Relaxed structures: Ce2PdIn8

Hydrostatic pressure was applied to Ce2PdIn8. The atoms and the lattice relaxed at each pressure.

Ce2PdIn8 (P4/mmm), at 1 GPa, spin-polarized, relaxed in PBEsol (VASP):
{"group": "P4/mmm", "cell": {"a": 4.632, "c": 11.972}, "sites": [["Ce", "2g", 0, 0, 0.3091], ["In", "2e", 0, 0.5, 0.5], ["In", "2h", 0.5, 0.5, 0.3095], ["In", "4i", 0, 0.5, 0.1251], ["Pd", "1a", 0, 0, 0]]}

Ce2PdIn8 (P4/mmm), at 2 GPa, spin-polarized, relaxed in PBEsol (VASP):
{"group": "P4/mmm", "cell": {"a": 4.612, "c": 11.923}, "sites": [["Ce", "2g", 0, 0, 0.3093], ["In", "2e", 0, 0.5, 0.5], ["In", "2h", 0.5, 0.5, 0.3097], ["In", "4i", 0, 0.5, 0.1254], ["Pd", "1a", 0, 0, 0]]}

Ce2PdIn8 (P4/mmm), at 4 GPa, spin-polarized, relaxed in PBEsol (VASP):
{"group": "P4/mmm", "cell": {"a": 4.575, "c": 11.833}, "sites": [["Ce", "2g", 0, 0, 0.3096], ["In", "2e", 0, 0.5, 0.5], ["In", "2h", 0.5, 0.5, 0.31], ["In", "4i", 0, 0.5, 0.1258], ["Pd", "1a", 0, 0, 0]]}
